Computed properties of NbCo2Mo (P4mm)

This crystal was derived from NbW2Mo (P4mm; itself made from W by substitution) by replacing W by Co.

How was it computed?
Structure relaxed by PBEsol in the program VASP. Relaxed separately: the machine-learned potential PET-OMat-S.

Computing times, on virtual CPUs of a shared server
Method | k-points | One run
PBEsol (VASP) | 13×13×6 | 82 s on 1 CPU
PET-OMat-S | n/a | under 1 s on 1 CPU
One run is the wall time to compute the 4-atom cell from scratch, at fixed geometry with those k-points, plus any analysis of its bands, orbitals and charges, which differs between methods.

The properties listed below are for a state with no moment on Co. The plasma energy is the unscreened one, from the bands' slopes on the Fermi surface, which was sampled on a fine grid of its own, and not on the k-mesh. It is not the plasmon's energy, which is shifted by transitions between bands. Among metals that have been measured, Drude fits to optical data mostly come within 10% of such values for simple and noble metals. They are up to about 40% lower for transition metals and their compounds, and lower still for strongly correlated ones. The mean over directions is a root mean square. The product ρλ of resistivity and mean free path follows from the Fermi surface alone, which was sampled on a fine grid of its own, and not on the k-mesh. It assumes one mean free path λ for all electrons, and gives neither ρ nor λ by itself. The smaller it is, the less resistivity a thin film's or wire's surfaces add. As a guide to real films it is rough: among metals that have been measured, fits to resistivity against thickness match it for some, and are larger for most, at times tenfold. The mean over directions is a harmonic one, and can be far from the value in any one direction: here the values in the basal plane and along c differ by a factor of up to 1.6.

Where are the atoms?
The crystal is tetragonal (P4mm). Its primitive cell in POSCAR format:
NbCo2Mo
1.0
3.0878 0 0
0 3.0878 0
0 0 5.5687
Nb Mo Co
1 1 2
Direct
0.5 0.5 0.7804
0 0 0.4606
0 0 0.0044
0.5 0.5 0.2546

What is known of its stability?
At 0 K, PBEsol finds no imaginary vibration at the zone centre, though PET-OMat-S finds almost no stiffness against one strain. In PBEsol it is unstable against its elements.

What does the calculation predict?
Formation energy (eV/atom): PBEsol gives 0.036, PET-OMat-S gives 0.063
Volume per atom (Å³): PBEsol gives 13.27, PET-OMat-S gives 13.87
Drude plasma energy (mean over directions), in eV: PBEsol gives 5.41
Resistivity times mean free path, ρλ (mean over directions), in 10⁻¹⁶ Ω m²: PBEsol gives 6.59

It has no band gap in PBEsol.